Relaxed structures: WSSe

In a sheet of WSSe, a fraction x of the W atoms was replaced by Mo. Every composition used one cell of 9 atoms with 3 of these sites, and the atoms and the in-plane lattice relaxed.

A sheet of MoW2S3Se3, relaxed in PBEsol (GPAW):
9
Lattice="4.8099 2.777 0 -4.8099 2.777 0 0 0 16.2593" pbc="T T F"
Se -1.602 0.927 6.512
Se 1.602 0.927 6.512
Se 0 3.701 6.512
W -3.207 1.851 8.219
Mo 0 1.851 8.212
W 3.207 1.851 8.219
S -3.205 3.702 9.748
S 0 3.704 9.748
S 3.205 3.702 9.748

A sheet of Mo2WS3Se3, relaxed in PBEsol (GPAW):
9
Lattice="4.8077 2.7757 0 -4.8077 2.7757 0 0 0 16.2549" pbc="T T F"
Se -1.601 0.924 6.513
Se 1.603 0.927 6.513
Se -0.001 3.7 6.513
W -3.205 1.85 8.22
Mo 0 1.85 8.212
Mo 3.205 1.85 8.212
S -1.604 0.926 9.742
S -3.205 3.7 9.742
S 0.001 3.702 9.742
